Computed properties of Ca6Ge2SO (C2/m)

Ca6Ge2SO was built from Ca3GeO (Pnma) by replacing 50% of the O by S in an ordered pattern.

Method
The geometry is from PBEsol (our DFT code, 420 eV cutoff) under symmetry constraints. Single-point runs followed with the hybrid HSE06 (VASP). Values from the machine-learned potential MACE-MPA-0 follow a separate relaxation.

Computing times, on virtual CPUs of a shared Intel Xeon (Granite Rapids) server
Method | k-points | One run
PBEsol (our DFT code) | 5×5×5 | 30 s on 1 CPU
r2SCAN (our DFT code) | 5×5×5 | 78 s on 1 CPU
HSE06 (VASP) | 3×3×3 | not given
MACE-MPA-0 | n/a | under 1 s on 1 CPU
One run is the wall time to compute the 10-atom cell from scratch, at fixed geometry with those k-points, plus any analysis of its bands, orbitals and charges, which differs between methods.

A machine-learned potential finds that this structure, once disturbed, distorts and gains at least 25 meV per atom. The formation energy's elemental references include the S8 molecule.

Structure
The crystal is monoclinic (C2/m). Its primitive cell in extended XYZ format, in Å:
10
Lattice="-3.4417 4.8959 3.4319 3.4417 -4.9816 3.5529 3.4417 4.9816 -3.5529" pbc="T T T"
S 0 -0.043 3.492
O 3.442 0 0
Ca -1.647 4.403 1.806
Ca 1.795 0.493 1.626
Ca 5.088 0.493 1.626
Ca 1.647 4.403 1.806
Ca 3.442 2.346 -0.676
Ca 0 2.55 4.108
Ge 0 2.431 0.052
Ge 3.442 2.465 3.38

Properties
Property | Method and value
Band gap (eV) | PBEsol gives 0.58, HSE06 gives 1.15
Formation energy (eV/atom) | PBEsol gives −1.353, MACE-MPA-0 gives −1.310
Volume per atom (Å³) | PBEsol gives 23.74, MACE-MPA-0 gives 24.86
Bulk modulus (GPa) | PBEsol gives 50, MACE-MPA-0 gives 46
Harmonic-mean electron mass (m_e) | PBEsol gives 0.213

In PBEsol the gap is direct; the valence edge is mainly Ge p; the conduction edge is mainly Ca d.

Stability
At 0 K, PBEsol finds no imaginary vibration at the zone centre, though MACE-MPA-0 finds it unstable, with imaginary vibration in a supercell of 80 atoms (down to 53i cm⁻¹).